Relaxed structures: LaPd5

One point defect at a time was put into LaPd5: Pd vacancy (8-fold site); Pd vacancy (6-fold site); La vacancy. The perfect cell has 36 atoms. Its lattice was held, and the atoms relaxed.

A neutral Pd vacancy (6-fold site) in LaPd5 (P6/mmm), 36-atom cell, relaxed in PBEsol (VASP):
{"group": "P-62m", "cell": {"a": 9.174, "c": 8.844}, "sites": [["La", "3f", 0, 0.3149, 0], ["La", "3g", 0, 0.3357, 0.5], ["Pd", "1b", 0, 0, 0.5], ["Pd", "2c", "1/3", "2/3", 0], ["Pd", "2d", "1/3", "2/3", 0.5], ["Pd", "3f", 0, 0.6541, 0], ["Pd", "3g", 0, 0.6723, 0.5], ["Pd", "6i", 0, 0.8352, 0.2412], ["Pd", "12l", 0.1672, 0.6681, 0.2509]]}

A neutral La vacancy in LaPd5 (P6/mmm), 36-atom cell, relaxed in PBEsol (VASP):
{"group": "P6/mmm", "cell": {"a": 9.174, "c": 8.844}, "sites": [["La", "1b", 0, 0, 0.5], ["La", "2c", "1/3", "2/3", 0], ["La", "2d", "1/3", "2/3", 0.5], ["Pd", "6i", 0, 0.5, 0.2424], ["Pd", "6j", 0, 0.3211, 0], ["Pd", "6k", 0, 0.3378, 0.5], ["Pd", "12o", 0.1676, 0.3352, 0.2526]]}
